LuSc2InN4 (P2/m)

This crystal was derived from YSc2InN4 (P2/m; itself made from ScN by substitution) by replacing Y by Lu.

Method
The geometry is from PBEsol (VASP, 520 eV cutoff) under symmetry constraints. Single-point runs followed with the hybrid B3LYP (VASP). Values from the machine-learned potential MACE-MPA-0 follow a separate relaxation.

Computing times, on virtual CPUs of a shared Intel Xeon server
Method | k-points | One run
PBEsol (VASP) | 5×8×5 | 2.7 min on 1 CPU
r2SCAN (VASP) | 5×8×5 | 3.4 min on 2 CPUs
B3LYP (VASP) | 3×4×3 | 6.8 min on 6 CPUs
MACE-MPA-0 | n/a | under 1 s on 1 CPU
One run is the wall time to compute the 8-atom cell from scratch, at fixed geometry with those k-points, plus any analysis of its bands, orbitals and charges, which differs between methods.

Properties
Property | Method and value
Band gap (eV) | PBEsol gives 0.60, B3LYP gives 2.28
Formation energy (eV/atom) | PBEsol gives −1.462, MACE-MPA-0 gives −1.404
Volume per atom (Å³) | PBEsol gives 12.03, MACE-MPA-0 gives 12.18
Bulk modulus (GPa) | PBEsol gives 196, MACE-MPA-0 gives 184
Harmonic-mean electron mass (m_e) | PBEsol gives 0.234
Harmonic-mean hole mass (m_e) | PBEsol gives 0.34

In PBEsol the gap is direct; the valence edge is mainly N p; the conduction edge is mainly Sc d and Lu d.

Stability
At 0 K, PBEsol finds no imaginary vibration at the zone centre.

Structure
The crystal is monoclinic (P2/m). Its primitive cell in JSON:
{"lattice_angstrom": [[5.6329, 0.0, -0.0172], [0.0, 3.2484, 0.0], [-1.8936, 0.0, 5.2673]], "species": ["N", "N", "N", "N", "Sc", "Sc", "Lu", "In"], "fractional": [[0.2642, 0.0, 0.7486], [0.2621, 0.5, 0.2547], [0.7379, 0.5, 0.7453], [0.7358, 0.0, 0.2514], [0.5, 0.5, 0.0], [0.5, 0.0, 0.5], [0.0, 0.5, 0.5], [0.0, 0.0, 0.0]]}